Relaxed structures: Cd3HgSe4

In Cd3HgSe4, one Se atom in 16 (site 1 of 3) was replaced by S, As or Bi. All runs used one cell of 32 atoms, in which the atoms and the lattice relaxed.

S substituting for Se (site 1 of 3) in Cd3HgSe4 (Pmn21), 1 in 16, relaxed in r2SCAN:
32
Lattice="0 -7.509 -7.0804 0 7.5093 -7.0806 8.6702 0.0001 -7.0805" pbc="T T T"
Se 6.499 -2.505 -15.025
Se 4.336 1.253 -15.032
Cd 6.513 -5.019 -14.174
Cd 4.322 -1.251 -14.167
Cd 6.5 2.517 -14.17
Se 6.538 -4.976 -11.514
Se 0 -1.261 -11.465
Se 4.342 -1.269 -11.508
Se 2.132 2.533 -11.514
Se 6.526 2.495 -11.511
Se 4.328 6.24 -11.508
Cd 6.569 -2.453 -10.665
Cd 2.101 5.056 -10.665
Hg 4.354 -6.243 -10.635
Cd 2.175 -2.517 -10.603
Cd 0 1.241 -10.602
Hg 4.316 1.266 -10.635
Cd 6.495 4.992 -10.603
Se 0 -6.262 -8.002
Se 6.501 -2.502 -8
Se 4.334 1.253 -7.952
Se 2.169 5.007 -8.001
Se 2.172 -2.505 -7.944
Se 0 1.254 -7.944
Cd 2.157 -5.019 -7.093
Cd 4.349 -1.251 -7.087
Cd 2.17 2.517 -7.089
Hg 0 6.255 -7.052
Hg 0 -1.251 -7.003
S 0 -1.249 -4.408
Se 2.145 2.495 -4.431
Cd 0 1.168 -3.584

S substituting for Se (site 1 of 3) in Cd3HgSe4 (Pmn21), 1 in 16, relaxed in PBEsol:
32
Lattice="0 -7.445 -7.0222 0 7.445 -7.0222 8.5954 0 -7.0222" pbc="T T T"
Se 6.444 -2.483 -14.899
Se 4.299 1.241 -14.911
Cd 6.456 -4.976 -14.057
Cd 6.443 2.496 -14.053
Cd 4.284 -1.242 -14.05
Se 6.48 -4.934 -11.419
Se 4.305 -1.259 -11.412
Se 0 -1.25 -11.374
Se 2.115 2.511 -11.419
Se 6.469 2.474 -11.416
Se 4.291 6.186 -11.412
Cd 6.515 -2.433 -10.578
Cd 2.081 5.012 -10.578
Hg 4.315 -6.192 -10.549
Cd 2.155 -2.496 -10.514
Cd 0 1.232 -10.514
Hg 4.28 1.253 -10.549
Cd 6.441 4.949 -10.514
Se 0 -6.208 -7.935
Se 2.151 -2.483 -7.877
Se 6.446 -2.48 -7.935
Se 0 1.243 -7.878
Se 4.296 1.241 -7.889
Se 2.149 4.965 -7.935
Cd 2.14 -4.976 -7.034
Cd 4.311 -1.242 -7.028
Cd 2.152 2.496 -7.031
Hg 0 6.202 -6.997
Hg 0 -1.24 -6.941
S 0 -1.237 -4.374
Se 2.127 2.474 -4.394
Cd 0 1.158 -3.554

As substituting for Se (site 1 of 3) in Cd3HgSe4 (Pmn21), 1 in 16, relaxed in r2SCAN:
32
Lattice="0 -7.5165 -7.1355 0 7.5129 -7.1317 8.6487 -0.0018 -7.1336" pbc="T T T"
Se 6.518 -2.489 -15.207
Se 4.328 1.246 -15.153
Cd 6.467 -4.97 -14.284
Cd 4.36 -1.265 -14.283
Cd 6.531 2.47 -14.287
Se 6.476 -5.008 -11.618
Se 4.336 -1.276 -11.617
Se 0 -1.241 -11.631
Se 2.173 2.507 -11.616
Se 6.503 2.522 -11.619
Se 4.313 6.239 -11.615
Hg 4.303 -6.28 -10.702
Cd 2.151 -2.494 -10.72
Cd 6.506 -2.517 -10.685
Hg 4.346 1.235 -10.7
Cd 0 1.256 -10.73
Cd 2.143 4.997 -10.683
Cd 6.497 5.021 -10.718
Se 2.131 -2.487 -8.073
Se 0 1.198 -8.078
Se 0 -6.211 -8.022
Se 6.455 -2.531 -8.019
Se 4.321 1.248 -8.019
Se 2.194 4.984 -8.017
Cd 2.182 -4.968 -7.15
Cd 2.118 2.472 -7.153
Hg 0 6.281 -7.189
Cd 4.288 -1.264 -7.15
Hg 0 -1.271 -6.826
Se 2.145 2.524 -4.485
As 0 -1.246 -4.315
Cd 0 1.239 -3.558

As substituting for Se (site 1 of 3) in Cd3HgSe4 (Pmn21), 1 in 16, relaxed in PBEsol:
32
Lattice="0 -7.4488 -7.0713 0 7.4465 -7.0688 8.5784 -0.0012 -7.07" pbc="T T T"
Se 6.466 -2.465 -15.067
Se 4.294 1.236 -15.019
Cd 6.414 -4.927 -14.154
Cd 4.322 -1.255 -14.153
Cd 6.475 2.452 -14.156
Se 6.422 -4.962 -11.512
Se 4.3 -1.265 -11.511
Se 0 -1.229 -11.525
Se 2.157 2.486 -11.51
Se 6.449 2.498 -11.512
Se 4.278 6.183 -11.51
Hg 4.271 -6.224 -10.608
Cd 2.135 -2.472 -10.624
Cd 6.456 -2.49 -10.593
Cd 0 1.25 -10.636
Hg 4.308 1.224 -10.606
Cd 2.122 4.958 -10.592
Cd 6.443 4.976 -10.622
Se 2.112 -2.464 -7.997
Se 0 1.19 -8.004
Se 0 -6.157 -7.948
Se 6.404 -2.506 -7.948
Se 4.285 1.237 -7.949
Se 2.174 4.941 -7.947
Cd 2.164 -4.926 -7.084
Cd 4.256 -1.254 -7.083
Cd 2.103 2.453 -7.086
Hg 0 6.222 -7.122
Hg 0 -1.252 -6.794
Se 2.129 2.499 -4.442
As 0 -1.234 -4.287
Cd 0 1.228 -3.525

Bi substituting for Se (site 1 of 3) in Cd3HgSe4 (Pmn21), 1 in 16, relaxed in r2SCAN:
32
Lattice="0 -7.6189 -7.1843 0 7.5982 -7.1623 8.6465 -0.0104 -7.1733" pbc="T T T"
Se 6.483 -2.563 -15.369
Se 4.334 1.232 -15.219
Cd 6.441 -5.021 -14.381
Cd 4.394 -1.292 -14.37
Cd 6.547 2.469 -14.363
Se 6.434 -5.163 -11.708
Se 4.409 -1.287 -11.694
Se 0 -1.239 -11.726
Se 2.212 2.445 -11.697
Se 6.46 2.61 -11.694
Se 4.238 6.322 -11.683
Cd 2.177 -2.481 -10.853
Cd 0 1.262 -10.801
Cd 6.469 5.128 -10.842
Hg 4.25 -6.401 -10.724
Hg 4.397 1.207 -10.713
Cd 6.353 -2.773 -10.633
Cd 2.294 4.835 -10.622
Se 2.163 -2.552 -8.196
Se 0 1.22 -8.156
Se 0 -6.251 -8.033
Se 6.441 -2.578 -7.996
Se 4.313 1.242 -8.046
Se 2.205 5.03 -7.986
Hg 0 6.402 -7.253
Cd 2.205 -5.01 -7.207
Cd 4.252 -1.282 -7.197
Cd 2.1 2.48 -7.19
Hg 0 -1.351 -7.006
Se 2.186 2.621 -4.521
Bi 0 -1.225 -4.268
Cd 0 1.507 -3.523

Bi substituting for Se (site 1 of 3) in Cd3HgSe4 (Pmn21), 1 in 16, relaxed in PBEsol:
32
Lattice="0 -7.537 -7.1261 0 7.5226 -7.1108 8.5838 -0.0072 -7.1185" pbc="T T T"
Se 6.44 -2.528 -15.248
Se 4.301 1.225 -15.105
Cd 6.394 -4.966 -14.265
Cd 4.36 -1.276 -14.253
Cd 6.493 2.446 -14.247
Se 6.392 -5.092 -11.615
Se 4.365 -1.269 -11.601
Se 0 -1.227 -11.636
Se 2.192 2.438 -11.607
Se 6.414 2.571 -11.6
Se 4.219 6.26 -11.594
Cd 2.16 -2.46 -10.767
Cd 6.424 5.069 -10.759
Cd 0 1.257 -10.729
Hg 4.238 -6.326 -10.643
Hg 4.346 1.204 -10.636
Cd 6.31 -2.715 -10.548
Cd 2.274 4.815 -10.54
Se 2.144 -2.521 -8.129
Se 0 1.216 -8.099
Se 0 -6.192 -7.96
Se 4.282 1.232 -7.987
Se 6.393 -2.552 -7.931
Se 2.19 4.978 -7.923
Hg 0 6.32 -7.197
Cd 2.19 -4.959 -7.147
Cd 4.223 -1.268 -7.135
Cd 2.091 2.453 -7.129
Hg 0 -1.306 -7.003
Se 2.17 2.578 -4.482
Bi 0 -1.213 -4.267
Cd 0 1.492 -3.476
